Relaxed structures: PdSi

Films of PdSi with (100) faces were cut to different thicknesses. Each has the bulk's composition, and bare surfaces. The in-plane lattice was held at the bulk's, and all atoms relaxed.

The (100) surface of PdSi (Pnma), 5.5 Å film, relaxed in PBEsol (VASP):
8
Lattice="3.4473 0 0 0 6.0874 0 0 0 17.7258" pbc="T T F"
Si 2.586 3.466 6.65
Pd 0.862 4.927 7.435
Pd 2.586 1.217 7.502
Si 0.862 2.565 8.477
Si 2.586 5.608 9.249
Pd 0.862 4.261 10.224
Pd 2.586 1.883 10.291
Si 0.862 0.423 11.076
